Crystal record: Ga3Al2As4P (R3m)

This crystal was built from Ga3Al2As4Sb (R3m; itself made from GaAs by substitution) by replacing Sb by P.

PBE: plane-wave DFT, gave the structure
PET-OMat-S: machine-learned potential, relaxed for itself
r2SCAN+D4: meta-GGA DFT, relaxed for itself

Computing times, on virtual CPUs of a shared Intel Xeon (Granite Rapids) server
Method | k-points | One run
PBE | 7×7×2 | 1.9 min on 1 CPU
r2SCAN+D4 | 7×7×2 | 69 s on 1 CPU
PET-OMat-S | n/a | under 1 s on 1 CPU
One run is the wall time to compute the 10-atom cell from scratch, at fixed geometry with those k-points, plus any analysis of its bands, orbitals and charges, which differs between methods.

The formation energy's elemental references include orthorhombic P.

The crystal is trigonal (R3m). Its primitive cell in extended XYZ format, in Å:
10
Lattice="2.0128 3.4863 0 -2.0128 3.4863 0 0 -2.3243 16.4215" pbc="T T T"
Al 0 0 9.814
Al 0 4.648 6.497
Ga 0 0 0.038
Ga 0 2.324 13.132
Ga 0 2.324 3.364
As 0 4.648 13.976
As 0 2.324 10.645
As 0 0 7.334
As 0 2.324 0.879
P 0 4.648 4.113

At 0 K, PBE finds no imaginary vibration at the zone centre.

Band gap (eV): PBE gives 0.73, r2SCAN+D4 gives 1.45
Formation energy (eV/atom): PBE gives −0.419, PET-OMat-S gives −0.405, r2SCAN+D4 gives −0.524
Volume per atom (Å³): PBE gives 23.05, PET-OMat-S gives 23.11, r2SCAN+D4 gives 22.05
Bulk modulus (GPa): PBE gives 66, PET-OMat-S gives 65

In PBE the gap is direct; the valence edge is mainly As p; the conduction edge is mainly Ga s and P s.